Relaxed structures: Y3GeC

One point defect at a time was put into Y3GeC: Ge-on-C antisite; Ge vacancy; N interstitial. The perfect cell has 30 atoms. Its lattice was held, and the atoms relaxed.

A neutral Ge-on-C antisite in Y3GeC (Cmcm), 30-atom cell, relaxed in r2SCAN:
{"group": "C2/m", "cell": {"a": 12.442, "b": 11.271, "c": 9.524, "beta": 90.0}, "sites": [["C", "2c", 0, 0, 0.5], ["C", "4g", 0, 0.3401, 0], ["C", "4h", 0, 0.3301, 0.5], ["Ge", "2a", 0, 0, 0], ["Ge", "4i", 0.2471, 0.5, 0.2461], ["Ge", "8j", 0.2483, 0.3326, 0.7429], ["Y", "4i", 0.0745, 0, 0.2693], ["Y", "4i", 0.1258, 0.5, 0.5515], ["Y", "4i", 0.1291, 0.5, 0.9485], ["Y", "8j", 0.06, 0.3329, 0.2507], ["Y", "8j", 0.1272, 0.1663, 0.5569], ["Y", "8j", 0.1345, 0.1848, 0.9435]]}

A neutral Ge-on-C antisite in Y3GeC (Cmcm), 30-atom cell, relaxed in PBEsol:
{"group": "C2/m", "cell": {"a": 12.268, "b": 11.024, "c": 9.503, "beta": 90.0}, "sites": [["C", "2c", 0, 0, 0.5], ["C", "4g", 0, 0.3405, 0], ["C", "4h", 0, 0.3319, 0.5], ["Ge", "2a", 0, 0, 0], ["Ge", "4i", 0.2476, 0.5, 0.2465], ["Ge", "8j", 0.2488, 0.3336, 0.7432], ["Y", "4i", 0.0699, 0, 0.2695], ["Y", "4i", 0.1278, 0.5, 0.5484], ["Y", "4i", 0.1312, 0.5, 0.9518], ["Y", "8j", 0.0568, 0.332, 0.2504], ["Y", "8j", 0.1286, 0.1669, 0.5543], ["Y", "8j", 0.1363, 0.1857, 0.946]]}

A neutral Ge vacancy in Y3GeC (Cmcm), 30-atom cell, relaxed in r2SCAN:
{"group": "Amm2", "cell": {"a": 9.524, "b": 11.271, "c": 12.442}, "sites": [["C", "4c", 0.2598, 0, 0.3345], ["C", "8f", 0.2514, 0.1673, 0.8344], ["Ge", "2a", 0, 0, 0.0872], ["Ge", "4d", 0, 0.1656, 0.5811], ["Ge", "4e", 0.5, 0.1787, 0.081], ["Y", "2a", 0, 0, 0.3897], ["Y", "2b", 0.5, 0, 0.2593], ["Y", "4c", 0.1895, 0, 0.7119], ["Y", "4c", 0.3077, 0, 0.9626], ["Y", "4d", 0, 0.1651, 0.8949], ["Y", "4e", 0.5, 0.1637, 0.7752], ["Y", "8f", 0.197, 0.1694, 0.2062], ["Y", "8f", 0.3005, 0.1681, 0.4588]]}

A neutral Ge vacancy in Y3GeC (Cmcm), 30-atom cell, relaxed in PBEsol:
{"group": "Amm2", "cell": {"a": 9.503, "b": 11.024, "c": 12.268}, "sites": [["C", "4c", 0.2564, 0, 0.3319], ["C", "8f", 0.2519, 0.1672, 0.8348], ["Ge", "2a", 0, 0, 0.0874], ["Ge", "4d", 0, 0.1638, 0.5803], ["Ge", "4e", 0.5, 0.1783, 0.082], ["Y", "2a", 0, 0, 0.3848], ["Y", "2b", 0.5, 0, 0.2627], ["Y", "4c", 0.1915, 0, 0.7116], ["Y", "4c", 0.3055, 0, 0.9651], ["Y", "4d", 0, 0.1655, 0.8936], ["Y", "4e", 0.5, 0.1632, 0.7772], ["Y", "8f", 0.2001, 0.1695, 0.2042], ["Y", "8f", 0.3008, 0.1662, 0.4604]]}

A neutral N interstitial in Y3GeC (Cmcm), 30-atom cell, relaxed in r2SCAN:
{"group": "Amm2", "cell": {"a": 9.524, "b": 11.271, "c": 12.442}, "sites": [["C", "4c", 0.2482, 0, 0.3339], ["C", "8f", 0.258, 0.1735, 0.8296], ["Ge", "2a", 0, 0, 0.0855], ["Ge", "2b", 0.5, 0, 0.5758], ["Ge", "4d", 0, 0.1765, 0.5771], ["Ge", "4e", 0.5, 0.1584, 0.0817], ["N", "2a", 0, 0, 0.8039], ["Y", "2a", 0, 0, 0.3949], ["Y", "2b", 0.5, 0, 0.2802], ["Y", "4c", 0.186, 0, 0.7042], ["Y", "4c", 0.3009, 0, 0.9536], ["Y", "4d", 0, 0.1635, 0.8877], ["Y", "4e", 0.5, 0.166, 0.7666], ["Y", "8f", 0.2006, 0.1644, 0.2045], ["Y", "8f", 0.3027, 0.169, 0.4592]]}

A neutral N interstitial in Y3GeC (Cmcm), 30-atom cell, relaxed in PBEsol:
{"group": "Amm2", "cell": {"a": 9.503, "b": 11.024, "c": 12.268}, "sites": [["C", "4c", 0.2477, 0, 0.3362], ["C", "8f", 0.258, 0.1736, 0.8284], ["Ge", "2a", 0, 0, 0.0835], ["Ge", "2b", 0.5, 0, 0.5756], ["Ge", "4d", 0, 0.1792, 0.5788], ["Ge", "4e", 0.5, 0.1538, 0.0821], ["N", "2a", 0, 0, 0.8004], ["Y", "2a", 0, 0, 0.3954], ["Y", "2b", 0.5, 0, 0.2858], ["Y", "4c", 0.1881, 0, 0.7018], ["Y", "4c", 0.296, 0, 0.9541], ["Y", "4d", 0, 0.1656, 0.8848], ["Y", "4e", 0.5, 0.1663, 0.7676], ["Y", "8f", 0.203, 0.163, 0.2031], ["Y", "8f", 0.301, 0.1695, 0.4615]]}
